Relaxed structures: Hg2Zn3S4Se

One point defect at a time was put into Hg2Zn3S4Se: Zn-on-Hg antisite; Se-on-Hg antisite; Zn interstitial. The perfect cell has 30 atoms. Its lattice was held, and the atoms relaxed.

A neutral Zn-on-Hg antisite in Hg2Zn3S4Se (I-4m2), 30-atom cell, relaxed in HSE06:
30
Lattice="3.9973 3.9973 0 3.9973 -7.9947 0 1.9987 1.9987 -14.3009" pbc="T T T"
Zn 3.975 0.019 -14.248
Zn 8.017 -0.019 -14.248
Zn 3.997 3.997 -14.221
S 3.997 -1.999 -12.997
S 8.12 -2 -12.913
S 3.872 2 -12.913
Hg 6.027 -2.028 -11.445
Zn 1.999 1.999 -11.447
Hg 5.965 2.028 -11.445
S 5.997 -4.124 -9.977
S 5.995 4.124 -9.977
S 5.996 0 -9.89
Zn 3.997 3.997 -8.667
Zn 4.018 -4.02 -8.636
Zn 3.976 0.023 -8.636
Se 3.997 -1.999 -7.207
Se 7.989 -2.015 -7.184
Se 4.003 2.015 -7.184
Zn 5.989 -1.996 -5.739
Zn 1.999 1.999 -5.734
Zn 6.003 1.996 -5.739
S 5.99 -3.993 -4.438
S 2.005 -0.004 -4.438
S 5.996 0 -4.439
Hg 3.992 -3.987 -2.832
Hg 4.003 -0.01 -2.832
Hg 3.997 3.997 -2.839
S 4.013 -5.989 -1.242
S 3.997 -1.999 -1.216
S 3.981 1.992 -1.242

A neutral Zn-on-Hg antisite in Hg2Zn3S4Se (I-4m2), 30-atom cell, relaxed in PBEsol:
30
Lattice="3.9492 3.9492 0 3.9492 -7.8983 0 1.9746 1.9746 -14.185" pbc="T T T"
Zn 3.925 0.023 -14.128
Zn 7.923 -0.023 -14.128
Zn 3.949 3.949 -14.098
S 3.949 -1.975 -12.902
S 8.031 -1.976 -12.809
S 3.816 1.976 -12.809
Zn 1.975 1.975 -11.352
Hg 5.953 -2.003 -11.35
Hg 5.894 2.003 -11.35
S 5.925 -4.084 -9.89
S 5.923 4.084 -9.89
S 5.924 0 -9.794
Zn 3.974 -3.974 -8.567
Zn 3.924 0.025 -8.567
Zn 3.949 3.949 -8.603
Se 3.949 -1.975 -7.153
Se 7.892 -1.994 -7.129
Se 3.955 1.994 -7.129
Zn 5.916 -1.972 -5.697
Zn 1.975 1.975 -5.691
Zn 5.932 1.972 -5.697
S 5.917 -3.945 -4.419
S 1.982 -0.004 -4.419
S 5.924 0 -4.422
Hg 3.943 -3.937 -2.81
Hg 3.956 -0.012 -2.81
Hg 3.949 3.949 -2.817
S 3.967 -5.916 -1.218
S 3.949 -1.975 -1.188
S 3.931 1.967 -1.218

A neutral Zn-on-Hg antisite in Hg2Zn3S4Se (I-4m2), 30-atom cell, relaxed in r2SCAN:
30
Lattice="3.9726 3.9726 0 3.9726 -7.9452 0 1.9863 1.9863 -14.3204" pbc="T T T"
Zn 3.947 0.024 -14.261
Zn 7.971 -0.024 -14.261
Zn 3.973 3.973 -14.229
S 3.973 -1.986 -13.029
S 8.083 -1.988 -12.929
S 3.835 1.988 -12.929
Hg 5.988 -2.013 -11.455
Zn 1.986 1.986 -11.457
Hg 5.93 2.013 -11.455
S 5.96 -4.111 -9.98
S 5.958 4.111 -9.98
S 5.959 0 -9.878
Zn 3.973 3.973 -8.682
Zn 3.998 -3.998 -8.644
Zn 3.947 0.025 -8.644
Se 3.973 -1.986 -7.224
Se 7.939 -2.006 -7.199
Se 3.979 2.006 -7.199
Zn 5.951 -1.984 -5.76
Zn 1.986 1.986 -5.753
Zn 5.967 1.984 -5.76
S 5.951 -3.968 -4.471
S 1.994 -0.004 -4.471
S 5.959 0 -4.475
Hg 3.965 -3.959 -2.838
Hg 3.98 -0.013 -2.838
Hg 3.973 3.973 -2.847
S 3.992 -5.951 -1.224
S 3.973 -1.986 -1.193
S 3.953 1.978 -1.224

A neutral Se-on-Hg antisite in Hg2Zn3S4Se (I-4m2), 30-atom cell, relaxed in HSE06:
30
Lattice="3.9973 3.9973 0 3.9973 -7.9947 0 1.9987 1.9987 -14.3009" pbc="T T T"
S 3.926 2.041 -13.173
S 8.081 -1.998 -13.123
S 3.955 -1.99 -13.046
Hg 6.109 -1.801 -11.738
Hg 5.854 1.947 -11.632
Se 2.431 1.989 -10.784
S 5.942 -0.001 -9.912
S 5.97 -4.048 -9.725
S 5.956 4.014 -9.688
Zn 3.874 -4.022 -8.57
Zn 4.023 -0.03 -8.521
Zn 7.923 -3.976 -8.416
Se 3.99 -2.036 -7.138
Se 7.959 -1.963 -7.084
Se 3.999 1.973 -7.108
Zn 5.99 -5.992 -5.682
Zn 5.962 -2.008 -5.662
Zn 5.994 1.994 -5.683
S 1.98 -0.001 -4.454
S 5.975 -4.002 -4.434
S 5.962 0 -4.439
Hg 3.971 -3.975 -2.861
Hg 7.989 -3.988 -2.859
Hg 3.966 0.007 -2.85
S 3.933 -5.979 -1.339
S 3.948 -1.988 -1.308
S 3.957 2.008 -1.327
Zn 5.925 -5.934 -0.072
Zn 1.937 -1.98 -0.05
Zn 5.953 -2.035 -0.04

A neutral Se-on-Hg antisite in Hg2Zn3S4Se (I-4m2), 30-atom cell, relaxed in PBEsol:
30
Lattice="3.9492 3.9492 0 3.9492 -7.8983 0 1.9746 1.9746 -14.185" pbc="T T T"
S 8.006 -1.976 -12.991
S 3.864 2.005 -13.011
S 3.914 -1.988 -12.942
Hg 6.043 -1.889 -11.564
Hg 5.837 1.958 -11.459
Se 2.483 1.994 -10.772
S 5.88 -0.017 -9.818
S 5.907 -3.878 -9.696
S 5.906 3.905 -9.658
Zn 3.854 -3.95 -8.523
Zn 3.976 -0.028 -8.47
Zn 7.85 -3.915 -8.414
Se 3.945 -2.002 -7.077
Se 7.885 -1.932 -7.056
Se 3.938 1.967 -7.082
Zn 5.909 1.977 -5.66
Zn 5.918 -5.909 -5.645
Zn 5.909 -1.981 -5.638
S 5.906 -3.946 -4.404
S 1.942 0.003 -4.434
S 5.89 0.005 -4.425
Hg 3.924 -3.922 -2.834
Hg 3.921 -0.001 -2.845
Hg 3.948 3.939 -2.815
S 3.85 -5.91 -1.303
S 3.855 -1.956 -1.263
S 3.865 1.959 -1.273
Zn 5.801 -5.848 -0.047
Zn 1.873 -1.988 -0.016
Zn 5.834 -2.023 -0.02

A neutral Se-on-Hg antisite in Hg2Zn3S4Se (I-4m2), 30-atom cell, relaxed in r2SCAN:
30
Lattice="3.9726 3.9726 0 3.9726 -7.9452 0 1.9863 1.9863 -14.3204" pbc="T T T"
S 8.042 -1.997 -13.157
S 3.871 2.013 -13.177
S 3.948 -1.993 -13.062
Hg 6.115 -1.807 -11.696
Hg 5.831 1.956 -11.633
Se 2.437 1.999 -10.816
S 5.905 0.003 -9.895
S 5.934 -3.953 -9.744
S 5.924 3.958 -9.716
Zn 3.862 -3.98 -8.581
Zn 7.884 -3.944 -8.451
Zn 3.99 -0.032 -8.532
Se 3.966 -2.016 -7.141
Se 7.921 -1.946 -7.109
Se 3.968 1.969 -7.133
Zn 5.952 -5.95 -5.702
Zn 5.937 -1.994 -5.687
Zn 5.948 1.982 -5.708
S 5.948 -3.975 -4.462
S 1.964 -0.001 -4.486
S 5.932 0.001 -4.471
Hg 3.965 -3.939 -2.868
Hg 3.952 -0.006 -2.87
Hg 3.982 3.963 -2.852
S 3.884 -5.943 -1.329
S 3.898 -1.973 -1.277
S 3.907 1.973 -1.299
Zn 5.852 -5.907 -0.069
Zn 1.899 -1.997 -0.029
Zn 5.895 -2.024 -0.029

A neutral Zn interstitial in Hg2Zn3S4Se (I-4m2), 30-atom cell, relaxed in HSE06:
31
Lattice="3.9973 3.9973 0 3.9973 -7.9947 0 1.9987 1.9987 -14.3009" pbc="T T T"
Zn 7.931 -3.954 -14.22
S 6.974 1.979 -13.792
S 3.822 1.959 -13.05
S 7.95 -1.975 -12.856
Hg 4.568 -1.873 -11.973
Hg 5.66 1.814 -11.379
Hg 5.968 -5.934 -11.32
Zn 6.651 -1.97 -10.808
S 2.224 -0.059 -9.881
S 6.392 -4.006 -9.696
S 6.386 0.073 -9.687
Zn 4.244 -0.043 -8.59
Zn 4.395 -3.891 -8.439
Zn 4.37 3.949 -8.434
Se 8.17 -1.974 -7.122
Se 4.146 -1.937 -7.061
Se 4.182 1.933 -7.109
Zn 6.144 -1.96 -5.698
Zn 2.168 1.999 -5.708
Zn 6.122 1.968 -5.636
S 6.057 -3.983 -4.488
S 2.076 0.012 -4.447
S 6.011 -0.021 -4.397
Hg 4.071 -4.15 -2.944
Hg 8.072 -3.846 -2.942
Hg 4.023 -0.017 -2.757
S 3.824 -2.161 -1.424
S 3.76 2.147 -1.44
S 3.921 -6.001 -1.196
Zn 1.795 -1.945 -0.233
Zn 5.817 -2.11 -0.078

A neutral Zn interstitial in Hg2Zn3S4Se (I-4m2), 30-atom cell, relaxed in PBEsol:
31
Lattice="3.9492 3.9492 0 3.9492 -7.8983 0 1.9746 1.9746 -14.185" pbc="T T T"
Zn 7.838 -3.912 -14.111
S 6.879 1.941 -13.678
S 3.74 1.933 -12.964
S 7.791 -1.962 -12.766
Hg 4.392 -1.618 -11.746
Hg 5.533 1.62 -11.304
Hg 5.836 -5.922 -11.222
Zn 6.559 -1.934 -10.751
S 2.206 -0.096 -9.806
S 6.315 -3.943 -9.668
S 6.36 0.054 -9.559
Zn 4.195 -0.037 -8.539
Zn 4.404 -3.823 -8.357
Zn 4.317 3.916 -8.4
Se 8.081 -1.943 -7.079
Se 4.14 1.922 -7.074
Se 4.11 -1.895 -6.997
Zn 2.157 1.973 -5.677
Zn 6.09 -1.921 -5.65
Zn 6.053 1.948 -5.601
S 6.002 -3.934 -4.477
S 2.077 0.015 -4.43
S 5.947 -0.009 -4.365
Hg 4.048 -4.112 -2.924
Hg 7.997 -3.794 -2.928
Hg 3.987 -0.03 -2.718
S 3.792 -2.151 -1.387
S 3.719 2.124 -1.415
S 3.876 -5.938 -1.168
Zn 1.785 -1.936 -0.221
Zn 5.768 -2.078 -0.048

A neutral Zn interstitial in Hg2Zn3S4Se (I-4m2), 30-atom cell, relaxed in r2SCAN:
31
Lattice="3.9726 3.9726 0 3.9726 -7.9452 0 1.9863 1.9863 -14.3204" pbc="T T T"
Zn 7.86 -3.906 -14.241
S 6.943 1.978 -13.8
S 3.74 1.955 -13.102
S 7.822 -1.948 -12.879
Hg 4.418 -1.791 -11.834
Hg 5.504 1.595 -11.423
Hg 5.854 -5.959 -11.32
Zn 6.582 -1.962 -10.826
S 2.23 -0.092 -9.891
S 6.382 -3.983 -9.73
S 6.381 0.058 -9.663
Zn 4.212 -0.03 -8.595
Zn 4.431 -3.853 -8.451
Zn 4.371 3.937 -8.461
Se 8.141 -1.95 -7.144
Se 4.144 -1.919 -7.074
Se 4.182 1.937 -7.128
Zn 6.13 -1.929 -5.714
Zn 2.182 1.996 -5.737
Zn 6.107 1.955 -5.653
S 6.07 -3.95 -4.525
S 2.112 0.02 -4.488
S 6 -0.012 -4.412
Hg 4.115 -4.137 -2.968
Hg 8.099 -3.784 -2.957
Hg 4.038 -0.014 -2.732
S 3.778 -2.163 -1.42
S 3.701 2.165 -1.443
S 3.873 -5.957 -1.175
Zn 1.758 -1.934 -0.247
Zn 5.757 -2.077 -0.074
